TiW2Si2C5 (R3m)

This crystal was built from TiMo2Si2C5 (R3m; itself made from SiC by substitution) by replacing Mo by W.

The geometry is from PBE (Quantum ESPRESSO, 80 Ry cutoff) under symmetry constraints. Values from the machine-learned potential MACE-MPA-0 follow a separate relaxation.

Computing times, on virtual CPUs of a shared server
Method | k-points | One run
PBE (Quantum ESPRESSO) | 12×12×12 | 4 min on 16 CPUs
MS2 (VASP) | 12×12×12 | not given
MACE-MPA-0 | n/a | under 1 s on 1 CPU
One run is the wall time to compute the 10-atom cell from scratch, at fixed geometry with those k-points, plus any analysis of its bands, orbitals and charges, which differs between methods.

The density of states is a broadened average over interpolated bands, and can be 20% or more from the value at the Fermi level itself. The formation energy's elemental references include diamond-cubic C.

The crystal is trigonal (R3m). Its primitive cell in extended XYZ format, in Å:
10
Lattice="2.7521 -1.5889 0 0 -3.1778 0 -0.9174 1.5889 -13.6794" pbc="T T T"
C 0 0 -5.194
C 0.917 -1.589 -2.705
C 0.917 -1.589 -11.014
C 1.835 -3.178 -8.105
C 0 0 -0.208
Si 0 0 -3.259
Si 0.917 -1.589 -0.743
Ti 1.835 -3.178 -11.762
W 0.917 -1.589 -9.031
W 1.835 -3.178 -6.116

At 0 K, MACE-MPA-0 finds a vibration that is very soft or unstable. In PBE it is unstable against its elements.

Property | PBE | MACE-MPA-0
Formation energy (eV/atom) | 0.092 | 0.051
Volume per atom (Å³) | 11.96 | 11.94
Density of states at E_F (states/eV per atom) | 0.42 | n/a

It has no band gap in PBE, and the states at the Fermi level are mainly W d.